Crystal record: CdHg4Se3Te2 (Cm)

The starting structure is that of HgSe (F-43m), with 1/5 of the Hg replaced by Cd and 2/5 of the Se replaced by Te in one ordered arrangement.

We optimised the atoms and lattice with plane-wave r2SCAN in our DFT code, keeping the symmetry. For comparison we relaxed it with PBEsol (our DFT code) and the machine-learned potential PET-OMAD-S+D3(BJ).

Computing times, on virtual CPUs of a shared AMD EPYC server
Method | k-points | One run
r2SCAN (our DFT code) | 6×6×6 | 3.1 min on 2 CPUs
PBEsol (our DFT code) | 6×6×6 | 3.5 min on 1 CPU
MS-B86bl (VASP) | 6×6×6 | not given
r2SCAN+rVV10 (our DFT code) | 6×6×6 | 1.9 min on 2 CPUs
HSE06 (our DFT code) | 4×4×4 | 2 min on 4 CPUs
B3LYP (our DFT code) | 4×4×4 | 2 min on 6 CPUs
PET-OMAD-S+D3(BJ) | n/a | under 1 s on 1 CPU
One run is the wall time to compute the 10-atom cell from scratch, at fixed geometry with those k-points, plus any analysis of its bands, orbitals and charges, which differs between methods. Semilocal runs correct the energies, forces and stresses of HSE06 (our DFT code) and B3LYP (our DFT code) for a coarse k-mesh, and a single run's time leaves them out.

data_CdHg4Se3Te2
_symmetry_space_group_name_H-M 'Cm'
_symmetry_Int_Tables_number 8
_cell_length_a 14.872
_cell_length_b 4.495
_cell_length_c 10.956
_cell_angle_alpha 90
_cell_angle_beta 119.91
_cell_angle_gamma 90
loop_
_atom_site_label
_atom_site_fract_x
_atom_site_fract_y
_atom_site_fract_z
Se1 0.1967 0 0.55
Se2 0.4059 0 0.3625
Se3 0.9927 0 0.7372
Cd1 0.0031 0 0.9854
Te1 0.6051 0 0.1527
Te2 0.8006 0 0.949
Hg1 0.6002 0 0.407
Hg2 0.1895 0 0.7913
Hg3 0.8148 0 0.2163
Hg4 0.3914 0 0.5987

At 0 K, r2SCAN finds no imaginary vibration at the zone centre, though PET-OMAD-S+D3(BJ) finds a vibration that is very soft or unstable.

Formation energy (eV/atom): r2SCAN gives −0.303, PBEsol gives −0.229, PET-OMAD-S+D3(BJ) gives −0.139
Volume per atom (Å³): r2SCAN gives 31.74, PBEsol gives 30.90, PET-OMAD-S+D3(BJ) gives 29.85
Bulk modulus (GPa): PBEsol gives 47, PET-OMAD-S+D3(BJ) gives 50
Shear modulus (GPa): PBEsol gives 14, PET-OMAD-S+D3(BJ) gives 12

It has no band gap in r2SCAN.